Relaxed structures: MgSn5O6

In MgSn5O6, every Mg atom was replaced by Zn or Cd. Each began in the structure of MgSn5O6, and the atoms and the lattice relaxed within its symmetry.

ZnSn5O6 (Cm), relaxed in PBE+D3(BJ) (VASP):
{"group": "Cm", "cell": {"a": 10.838, "b": 5.432, "c": 7.172, "beta": 100.75}, "sites": [["O", "4b", 0.0852, 0.2483, 0.6676], ["O", "4b", 0.2569, 0.2492, 0.9937], ["O", "4b", 0.4172, 0.2518, 0.3292], ["Sn", "2a", 0.0919, 0.5, 0.9164], ["Sn", "2a", 0.2507, 0, 0.7412], ["Sn", "2a", 0.2539, 0, 0.239], ["Sn", "2a", 0.4196, 0.5, 0.5798], ["Sn", "2a", 0.424, 0.5, 0.0841], ["Zn", "2a", 0.0412, 0.5, 0.4584]]}

CdSn5O6 (Cm), relaxed in PBE+D3(BJ) (VASP):
{"group": "Cm", "cell": {"a": 10.325, "b": 5.454, "c": 7.666, "beta": 105.17}, "sites": [["Cd", "2a", 0.1117, 0.5, 0.4651], ["O", "4b", 0.0589, 0.2426, 0.6828], ["O", "4b", 0.2484, 0.2495, 0.0006], ["O", "4b", 0.4361, 0.2562, 0.319], ["Sn", "2a", 0.0673, 0.5, 0.911], ["Sn", "2a", 0.2358, 0, 0.7686], ["Sn", "2a", 0.2648, 0, 0.2367], ["Sn", "2a", 0.4069, 0.5, 0.5296], ["Sn", "2a", 0.4268, 0.5, 0.0842]]}

CdSn5O6 (Cm), held on the lattice of MgSn5O6, relaxed in PBE+D3(BJ) (VASP):
{"group": "Cm", "cell": {"a": 10.812, "b": 5.433, "c": 7.173, "beta": 100.73}, "sites": [["Cd", "2a", 0.0853, 0.5, 0.4257], ["O", "4b", 0.0784, 0.243, 0.6782], ["O", "4b", 0.2519, 0.2487, 0.999], ["O", "4b", 0.4165, 0.2552, 0.3256], ["Sn", "2a", 0.0846, 0.5, 0.9178], ["Sn", "2a", 0.2438, 0, 0.7495], ["Sn", "2a", 0.2588, 0, 0.2477], ["Sn", "2a", 0.4156, 0.5, 0.5721], ["Sn", "2a", 0.4182, 0.5, 0.0815]]}
